Crystal record: HgSnSe2 (R-3m)

This crystal was derived from PbSnS2 (R-3m) by replacing S by Se, then replacing Pb by Hg.

Method
The geometry is from PBE (Quantum ESPRESSO, 100 Ry cutoff) under symmetry constraints. Values from the machine-learned potential MACE-MPA-0 follow a separate relaxation.

Computing times, on virtual CPUs of a shared server
Method | k-points | One run
PBE (Quantum ESPRESSO) | 10×10×10 | 2.4 min on 8 CPUs
revTPSS (VASP) | 10×10×10 | not given
HSEsol (VASP) | 6×6×6 | not given
MACE-MPA-0 | n/a | under 1 s on 1 CPU
One run is the wall time to compute the 4-atom cell from scratch, at fixed geometry with those k-points, plus any analysis of its bands, orbitals and charges, which differs between methods.

A machine-learned potential finds that this structure, once disturbed, distorts and gains at least 42 meV per atom. The density of states is a broadened average over interpolated bands, and can be 20% or more from the value at the Fermi level itself. The Fermi velocity is from interpolated bands, which at times puts it 10 to 20% too low.

Structure
The crystal is trigonal, R-3m (No. 166, hexagonal axes), with a = 4.197 Å, c = 20.310 Å. Its sites are Se 6c (0, 0, 0.2501); Sn 3b (0, 0, 1/2); Hg 3a (0, 0, 0).

Properties
Property | Method and value
Formation energy (eV/atom) | PBE gives −0.255, MACE-MPA-0 gives −0.273
Volume per atom (Å³) | PBE gives 25.82, MACE-MPA-0 gives 25.90
Density of states at E_F (states/eV per atom) | PBE gives 0.40
Mean Fermi velocity (10⁵ m/s) | PBE gives 6.4

It has no band gap in PBE.

Stability
At 0 K, MACE-MPA-0 finds almost no stiffness against one strain.